Ir5Pt (Cmmm)

The starting structure is a calculated one from the Alexandria database (agm001192684).

r2SCAN: meta-GGA DFT (VASP), gave the structure
RPA@r2SCAN: random-phase approximation (VASP), at the r2SCAN geometry
SevenNet-l3i5: machine-learned potential, relaxed for itself

Computing times, on virtual CPUs of a shared AMD EPYC server
Method | k-points | One run
r2SCAN (VASP) | 11×11×10 | not given
r2SCAN (GPAW) | 11×11×10 | 12 min on 8 CPUs
mBEEF (VASP) | 11×11×10 | not given
RPA@r2SCAN (VASP) | n/a | not given
SevenNet-l3i5 | n/a | under 1 s on 1 CPU
One run is the wall time to compute the 6-atom cell from scratch, at fixed geometry with those k-points, plus any analysis of its bands, orbitals and charges, which differs between methods. The RPA's time for a cell covers about twenty starts of its program, on the primitive cell and several k-meshes, which count as one run.

The RPA's numerical error is about 5 meV per atom in a crystal with a clear gap and 15 in one without, or at times three times that, so it doesn't resolve smaller differences. The density of states is a broadened average over interpolated bands, and can be 20% or more from the value at the Fermi level itself.

The crystal is orthorhombic (Cmmm). Its primitive cell in JSON:
{"lattice_angstrom": [[1.9316, -5.8136, 0.0], [1.9316, 5.8136, 0.0], [0.0, 0.0, 3.8644]], "species": ["Ir", "Ir", "Ir", "Ir", "Ir", "Pt"], "fractional": [[0.0, 0.0, 0.0], [0.6684, 0.3316, 0.0], [0.3316, 0.6684, 0.0], [0.8293, 0.1707, 0.5], [0.1707, 0.8293, 0.5], [0.5, 0.5, 0.5]]}

Method | Formation energy (eV/atom) | Volume per atom (Å³) | Bulk modulus (GPa) | Density of states at E_F (states/eV per atom)
r2SCAN | 0.048 | 14.47 | n/a | 0.99
RPA@r2SCAN | 0.031 | n/a | n/a | n/a
SevenNet-l3i5 | 0.027 | 14.76 | 329 | n/a

It has no band gap in r2SCAN, and the states at the Fermi level are mainly Ir d.

At 0 K, SevenNet-l3i5 finds no imaginary vibration in a supercell of 48 atoms. In r2SCAN it is unstable against its elements.